Relaxed structures: Mg5Zn3O8

In Mg5Zn3O8, one Zn atom in 6 (site 2 of 2) was replaced by Al or Ga. All runs used one cell of 32 atoms, in which the atoms and the lattice relaxed.

Mg5Zn3O8 (P-1), relaxed in PBE (VASP):
{"group": "P-1", "cell": {"a": 3.03, "b": 6.764, "c": 8.016, "alpha": 85.16, "beta": 79.11, "gamma": 77.06}, "sites": [["Mg", "1h", 0.5, 0.5, 0.5], ["Mg", "2i", 0.253, 0.2477, 0.2463], ["Mg", "2i", 0.3768, 0.3728, 0.8736], ["O", "2i", 0.0648, 0.5584, 0.312], ["O", "2i", 0.189, 0.6838, 0.9381], ["O", "2i", 0.3121, 0.8072, 0.5686], ["O", "2i", 0.4373, 0.9368, 0.1887], ["Zn", "1a", 0, 0, 0], ["Zn", "2i", 0.1259, 0.1273, 0.6211]]}

Al substituting for Zn (site 2 of 2) in Mg5Zn3O8 (P-1), 1 in 6, relaxed in PBE (VASP):
32
Lattice="-0.0004 -6.0926 0.001 6.5672 -1.5228 -0.0192 0.3226 1.5219 7.9198" pbc="T T T"
Zn 0 -3.046 0.001
Al 0 0 0
O 1.994 -6.097 0.452
O 2.125 -3.037 0.475
Mg 4.167 -6.089 0.992
Mg 4.168 -3.05 0.992
O 6.253 -6.235 1.32
O 6.25 -2.899 1.32
Mg 1.706 -4.565 1.933
Mg 1.707 -1.526 1.933
O 3.806 -4.573 2.443
O 3.761 -1.519 2.453
Zn 5.852 -4.58 3.041
Zn 5.857 -1.518 2.988
O 1.392 -3.054 3.363
O 1.425 0.011 3.396
Mg 3.445 -3.047 3.951
Mg 3.445 0 3.95
O 5.464 -6.105 4.506
O 5.498 -3.04 4.539
Zn 1.032 -4.576 4.914
Zn 1.037 -1.514 4.86
O 3.128 -4.575 5.449
O 3.083 -1.52 5.459
Mg 5.183 -4.567 5.969
Mg 5.183 -1.529 5.969
O 0.639 -3.195 6.582
O 0.636 0.142 6.582
Mg 2.722 -3.043 6.909
Mg 2.723 -0.004 6.91
O 4.765 -3.057 7.427
O 4.895 0.004 7.45

Ga substituting for Zn (site 2 of 2) in Mg5Zn3O8 (P-1), 1 in 6, relaxed in PBE (VASP):
32
Lattice="0 -6.0911 0.0002 6.6277 -1.5228 -0.0034 0.3447 1.5225 7.9079" pbc="T T T"
Zn 0 -3.046 0
Ga 0 0 0
O 2.087 -6.094 0.476
O 2.133 -3.042 0.486
Mg 4.199 -6.083 1.006
Mg 4.192 -3.054 1.004
O 6.292 -6.149 1.427
O 6.289 -2.986 1.429
Mg 1.734 -4.56 1.949
Mg 1.737 -1.53 1.951
O 3.817 -4.571 2.458
O 3.806 -1.521 2.461
Zn 5.913 -4.571 3.018
Zn 5.911 -1.522 3.018
O 1.428 -3.047 3.393
O 1.439 0.003 3.401
Mg 3.486 -3.046 3.952
Mg 3.486 0 3.952
O 5.534 -6.094 4.504
O 5.544 -3.044 4.512
Zn 1.062 -4.57 4.886
Zn 1.06 -1.52 4.886
O 3.167 -4.57 5.443
O 3.155 -1.521 5.447
Mg 5.235 -4.561 5.954
Mg 5.238 -1.531 5.955
O 0.683 -3.105 6.476
O 0.681 0.058 6.478
Mg 2.78 -3.038 6.9
Mg 2.774 -0.008 6.899
O 4.839 -3.05 7.419
O 4.886 0.002 7.428
